Orthorhombic CaRu2C2 from first principles

The starting structure is a calculated one, made by putting other elements into a structure from the Materials Project or the Crystallography Open Database and relaxing it with the learned potential PET-OMat.

How was it computed?
We optimised the atoms and lattice with plane-wave r2SCAN in our DFT code, keeping the symmetry. For comparison we relaxed it with PBEsol (our DFT code).

Computing times, on virtual CPUs of a shared AMD EPYC server
Method | k-points | One run
r2SCAN (our DFT code) | 7×7×7 | 68 s on 1 CPU
PBEsol (our DFT code) | 7×7×7 | 53 s on 1 CPU
OFR2 (VASP) | 7×7×7 | not given
r2SCAN+SOC (our DFT code) | 7×7×7 | 1.7 min on 2 CPUs
HSE06 (our DFT code) | 7×7×7 | 1.7 min on 6 CPUs
PBEsol+DMFT (w2dynamics) | 8×8×8 | not given
One run is the wall time to compute the 10-atom cell from scratch, at fixed geometry with those k-points, plus any analysis of its bands, orbitals and charges, which differs between methods. DMFT's k-points and times are for primitive cells, which can have fewer atoms, and one run covers its bands and all the iterations of its loop.

The formation energy's elemental references include diamond-cubic C. The resistivity is only the part that phonons cause in a perfect, ordered crystal, by the Boltzmann equation with harmonic phonons and no thermal expansion. In tests, half of 74 compounds measured 1.1 to 2 times r2SCAN's value, or 1.2 to 2.1 times PBEsol's, in part from their defects. A quarter measured more, carbides often several times as much, and a few about a third less than was computed. The mean over directions is the inverse of the mean conductivity, and is near a polycrystal's value.

What does the calculation predict?
Method | Formation energy (eV/atom) | Volume per atom (Å³) | Resistivity from phonons at 300 K (mean over directions), in μΩ cm | Bulk modulus (GPa)
r2SCAN | −0.181 | 13.44 | 30.7 | n/a
PBEsol | −0.103 | 13.23 | 30.8 | 208

It has no band gap in r2SCAN. It has none in HSE06 either. Dynamical mean-field theory (PBEsol+DMFT in w2dynamics; U = 4.7 eV and J = 0.62 eV on Ru d) describes the paramagnet at 600 K. Such results depend on U and J. The paramagnet is a Fermi liquid. It has a mass enhancement of 1.1 and no large unscreened d moment.

What is known of its stability?
At 0 K, r2SCAN finds no imaginary vibration in a supercell of 80 atoms.

Where are the atoms?
The crystal is orthorhombic (Fddd). Its primitive cell in POSCAR format:
CaRu2C2
1.0
0 4.4565 4.8927
3.0819 0 4.8927
3.0819 4.4565 0
C Ca Ru
4 2 4
Direct
0.0681 0.4319 0.0681
0.1819 0.8181 0.1819
0.4319 0.0681 0.4319
0.8181 0.1819 0.8181
0.75 0.75 0.75
0.5 0.5 0.5
0.1144 0.1144 0.3856
0.1356 0.1356 0.8644
0.3856 0.3856 0.1144
0.8644 0.8644 0.1356